Relaxed structures: Mo4Se3Te5

In Mo4Se3Te5, every Mo atom was replaced by Ti, W or Re. Each began in the structure of Mo4Se3Te5, and the atoms and the lattice relaxed within its symmetry.

Mo4Se3Te5 (Pm), relaxed in r2SCAN+D3(BJ) (VASP):
{"group": "Pm", "cell": {"a": 6.102, "b": 3.411, "c": 13.698, "beta": 90.27}, "sites": [["Mo", "1a", 0.1914, 0, 0.011], ["Mo", "1a", 0.6886, 0, 0.4842], ["Mo", "1b", 0.3163, 0.5, 0.4983], ["Mo", "1b", 0.8032, 0.5, 0], ["Se", "1a", 0.0789, 0, 0.4004], ["Se", "1a", 0.5766, 0, 0.1003], ["Se", "1b", 0.4172, 0.5, 0.9085], ["Te", "1a", 0.4266, 0, 0.6428], ["Te", "1a", 0.9175, 0, 0.856], ["Te", "1b", 0.0758, 0.5, 0.1557], ["Te", "1b", 0.5788, 0.5, 0.3391], ["Te", "1b", 0.9292, 0.5, 0.6038]]}

Mo4Se3Te5 (Pm), relaxed in PBE+D3(BJ) (VASP):
{"group": "Pm", "cell": {"a": 6.109, "b": 3.384, "c": 13.088, "beta": 90.6}, "sites": [["Mo", "1a", 0.1896, 0, 0.011], ["Mo", "1a", 0.6925, 0, 0.4842], ["Mo", "1b", 0.3196, 0.5, 0.499], ["Mo", "1b", 0.7986, 0.5, 0.999], ["Se", "1a", 0.079, 0, 0.3978], ["Se", "1a", 0.5722, 0, 0.1036], ["Se", "1b", 0.4147, 0.5, 0.9038], ["Te", "1a", 0.4344, 0, 0.6516], ["Te", "1a", 0.9157, 0, 0.848], ["Te", "1b", 0.0714, 0.5, 0.163], ["Te", "1b", 0.5772, 0.5, 0.3316], ["Te", "1b", 0.9351, 0.5, 0.6075]]}

Mo4Se3Te5 (Pm), relaxed in rev-vdW-DF2 (CP2K):
{"group": "Pm", "cell": {"a": 6.148, "b": 3.453, "c": 13.843, "beta": 90.19}, "sites": [["Mo", "1a", 0.1912, 0, 0.0113], ["Mo", "1a", 0.6862, 0, 0.4839], ["Mo", "1b", 0.3174, 0.5, 0.4985], ["Mo", "1b", 0.8049, 0.5, 0.9996], ["Se", "1a", 0.079, 0, 0.4006], ["Se", "1a", 0.577, 0, 0.0998], ["Se", "1b", 0.4179, 0.5, 0.9088], ["Te", "1a", 0.4252, 0, 0.6447], ["Te", "1a", 0.9179, 0, 0.8544], ["Te", "1b", 0.0767, 0.5, 0.1572], ["Te", "1b", 0.5792, 0.5, 0.3375], ["Te", "1b", 0.9274, 0.5, 0.6037]]}

Ti4Se3Te5 (Pm), relaxed in PBE+D3(BJ) (VASP):
{"group": "Pm", "cell": {"a": 6.258, "b": 3.588, "c": 12.964, "beta": 97.72}, "sites": [["Se", "1a", 0.0646, 0, 0.3786], ["Se", "1a", 0.6056, 0, 0.1211], ["Se", "1b", 0.3663, 0.5, 0.8814], ["Te", "1a", 0.4704, 0, 0.6336], ["Te", "1a", 0.8685, 0, 0.8665], ["Te", "1b", 0.1031, 0.5, 0.1385], ["Te", "1b", 0.5559, 0.5, 0.356], ["Te", "1b", 0.9688, 0.5, 0.6352], ["Ti", "1a", 0.2506, 0, 0.0007], ["Ti", "1a", 0.7689, 0, 0.4936], ["Ti", "1b", 0.2567, 0.5, 0.4926], ["Ti", "1b", 0.7205, 0.5, 0.0023]]}

Ti4Se3Te5 (Pm), relaxed in rev-vdW-DF2 (CP2K):
{"group": "Pm", "cell": {"a": 6.402, "b": 3.681, "c": 13.432, "beta": 97.3}, "sites": [["Se", "1a", 0.07, 0, 0.3838], ["Se", "1a", 0.6007, 0, 0.1156], ["Se", "1b", 0.3667, 0.5, 0.8884], ["Te", "1a", 0.469, 0, 0.627], ["Te", "1a", 0.8686, 0, 0.8722], ["Te", "1b", 0.0986, 0.5, 0.1338], ["Te", "1b", 0.5622, 0.5, 0.3614], ["Te", "1b", 0.9676, 0.5, 0.629], ["Ti", "1a", 0.2485, 0, 0.0012], ["Ti", "1a", 0.7718, 0, 0.493], ["Ti", "1b", 0.2582, 0.5, 0.4915], ["Ti", "1b", 0.7183, 0.5, 0.0032]]}

W4Se3Te5 (Pm), relaxed in r2SCAN+D3(BJ) (VASP):
{"group": "Pm", "cell": {"a": 6.065, "b": 3.422, "c": 13.902, "beta": 90.18}, "sites": [["Se", "1a", 0.0799, 0, 0.4017], ["Se", "1a", 0.5776, 0, 0.0986], ["Se", "1b", 0.4169, 0.5, 0.9091], ["Te", "1a", 0.4232, 0, 0.6431], ["Te", "1a", 0.9142, 0, 0.8557], ["Te", "1b", 0.0798, 0.5, 0.1541], ["Te", "1b", 0.5822, 0.5, 0.3409], ["Te", "1b", 0.928, 0.5, 0.6032], ["W", "1a", 0.1884, 0, 0.0101], ["W", "1a", 0.6856, 0, 0.4852], ["W", "1b", 0.3177, 0.5, 0.4993], ["W", "1b", 0.8066, 0.5, 0.9991]]}

W4Se3Te5 (Pm), relaxed in PBE+D3(BJ) (VASP):
{"group": "Pm", "cell": {"a": 6.05, "b": 3.403, "c": 13.397, "beta": 90.42}, "sites": [["Se", "1a", 0.0792, 0, 0.3978], ["Se", "1a", 0.5756, 0, 0.1026], ["Se", "1b", 0.4159, 0.5, 0.9048], ["Te", "1a", 0.4281, 0, 0.6501], ["Te", "1a", 0.9139, 0, 0.8492], ["Te", "1b", 0.0772, 0.5, 0.1616], ["Te", "1b", 0.5797, 0.5, 0.3333], ["Te", "1b", 0.9309, 0.5, 0.607], ["W", "1a", 0.1876, 0, 0.0112], ["W", "1a", 0.6876, 0, 0.4841], ["W", "1b", 0.3195, 0.5, 0.4994], ["W", "1b", 0.8047, 0.5, 0.9988]]}

W4Se3Te5 (Pm), relaxed in rev-vdW-DF2 (CP2K):
{"group": "Pm", "cell": {"a": 6.092, "b": 3.456, "c": 14.065, "beta": 90.07}, "sites": [["Se", "1a", 0.0801, 0, 0.4018], ["Se", "1a", 0.5784, 0, 0.0981], ["Se", "1b", 0.4176, 0.5, 0.9096], ["Te", "1a", 0.4214, 0, 0.6446], ["Te", "1a", 0.9144, 0, 0.8544], ["Te", "1b", 0.0812, 0.5, 0.1556], ["Te", "1b", 0.583, 0.5, 0.3393], ["Te", "1b", 0.9257, 0.5, 0.603], ["W", "1a", 0.1876, 0, 0.0105], ["W", "1a", 0.6826, 0, 0.4847], ["W", "1b", 0.3189, 0.5, 0.4993], ["W", "1b", 0.8091, 0.5, 0.9989]]}

Re4Se3Te5 (Pm), unstable to distortion according to a learned potential, relaxed in r2SCAN+D3(BJ) (VASP):
{"group": "Pm", "cell": {"a": 6.059, "b": 3.387, "c": 13.706, "beta": 91.52}, "sites": [["Re", "1a", 0.1781, 0, 0.0066], ["Re", "1a", 0.7097, 0, 0.4884], ["Re", "1b", 0.328, 0.5, 0.4963], ["Re", "1b", 0.7819, 0.5, 0.0021], ["Se", "1a", 0.0871, 0, 0.4009], ["Se", "1a", 0.5603, 0, 0.0994], ["Se", "1b", 0.399, 0.5, 0.9078], ["Te", "1a", 0.455, 0, 0.6395], ["Te", "1a", 0.8945, 0, 0.8597], ["Te", "1b", 0.0657, 0.5, 0.1499], ["Te", "1b", 0.5854, 0.5, 0.3444], ["Te", "1b", 0.9554, 0.5, 0.605]]}

Re4Se3Te5 (Pm), unstable to distortion according to a learned potential, relaxed in PBE+D3(BJ) (VASP):
{"group": "Pm", "cell": {"a": 6.047, "b": 3.343, "c": 13.319, "beta": 91.88}, "sites": [["Re", "1a", 0.1746, 0, 0.0065], ["Re", "1a", 0.7119, 0, 0.4883], ["Re", "1b", 0.3316, 0.5, 0.4964], ["Re", "1b", 0.7792, 0.5, 0.0015], ["Se", "1a", 0.0865, 0, 0.3976], ["Se", "1a", 0.5558, 0, 0.1026], ["Se", "1b", 0.3968, 0.5, 0.9033], ["Te", "1a", 0.461, 0, 0.6469], ["Te", "1a", 0.8918, 0, 0.8526], ["Te", "1b", 0.0625, 0.5, 0.1569], ["Te", "1b", 0.5853, 0.5, 0.3377], ["Te", "1b", 0.963, 0.5, 0.6096]]}

Re4Se3Te5 (Pm), unstable to distortion according to a learned potential, relaxed in rev-vdW-DF2 (CP2K):
{"group": "Pm", "cell": {"a": 6.08, "b": 3.426, "c": 13.844, "beta": 91.14}, "sites": [["Re", "1a", 0.1802, 0, 0.0069], ["Re", "1a", 0.703, 0, 0.4879], ["Re", "1b", 0.3267, 0.5, 0.4964], ["Re", "1b", 0.7872, 0.5, 0.0019], ["Se", "1a", 0.0859, 0, 0.4008], ["Se", "1a", 0.5634, 0, 0.0993], ["Se", "1b", 0.4033, 0.5, 0.9079], ["Te", "1a", 0.4486, 0, 0.6422], ["Te", "1a", 0.8992, 0, 0.8573], ["Te", "1b", 0.0685, 0.5, 0.1522], ["Te", "1b", 0.5851, 0.5, 0.3419], ["Te", "1b", 0.949, 0.5, 0.6053]]}

Ti4Se3Te5 (Pm), held on the lattice of Mo4Se3Te5, relaxed in r2SCAN+D3(BJ) (VASP):
{"group": "Pm", "cell": {"a": 6.102, "b": 3.411, "c": 13.694, "beta": 90.37}, "sites": [["Se", "1a", 0.154, 0, 0.381], ["Se", "1a", 0.5091, 0, 0.1181], ["Se", "1b", 0.341, 0.5, 0.8872], ["Te", "1a", 0.4966, 0, 0.6281], ["Te", "1a", 0.8437, 0, 0.8708], ["Te", "1b", 0.0077, 0.5, 0.1364], ["Te", "1b", 0.652, 0.5, 0.3595], ["Te", "1b", 0.9958, 0.5, 0.6294], ["Ti", "1a", 0.1874, 0, 0.001], ["Ti", "1a", 0.8298, 0, 0.4927], ["Ti", "1b", 0.3196, 0.5, 0.4915], ["Ti", "1b", 0.6633, 0.5, 0.0044]]}

Ti4Se3Te5 (Pm), held on the lattice of Mo4Se3Te5, relaxed in PBE+D3(BJ) (VASP):
{"group": "Pm", "cell": {"a": 6.109, "b": 3.385, "c": 13.087, "beta": 90.61}, "sites": [["Se", "1a", 0.1558, 0, 0.3743], ["Se", "1a", 0.5057, 0, 0.1246], ["Se", "1b", 0.3376, 0.5, 0.8793], ["Te", "1a", 0.5017, 0, 0.6361], ["Te", "1a", 0.8403, 0, 0.8645], ["Te", "1b", 0.0018, 0.5, 0.6365], ["Te", "1b", 0.0052, 0.5, 0.1426], ["Te", "1b", 0.6527, 0.5, 0.3537], ["Ti", "1a", 0.1859, 0, 0], ["Ti", "1a", 0.8336, 0, 0.4931], ["Ti", "1b", 0.3215, 0.5, 0.4915], ["Ti", "1b", 0.658, 0.5, 0.0037]]}

Ti4Se3Te5 (Pm), held on the lattice of Mo4Se3Te5, relaxed in rev-vdW-DF2 (CP2K):
{"group": "Pm", "cell": {"a": 6.148, "b": 3.454, "c": 13.844, "beta": 90.29}, "sites": [["Se", "1a", 0.1534, 0, 0.3811], ["Se", "1a", 0.5106, 0, 0.1182], ["Se", "1b", 0.3422, 0.5, 0.8873], ["Te", "1a", 0.4947, 0, 0.6281], ["Te", "1a", 0.845, 0, 0.8709], ["Te", "1b", 0.009, 0.5, 0.1364], ["Te", "1b", 0.6512, 0.5, 0.3595], ["Te", "1b", 0.9938, 0.5, 0.6292], ["Ti", "1a", 0.1901, 0, 0.001], ["Ti", "1a", 0.829, 0, 0.4925], ["Ti", "1b", 0.3177, 0.5, 0.4913], ["Ti", "1b", 0.6634, 0.5, 0.0045]]}
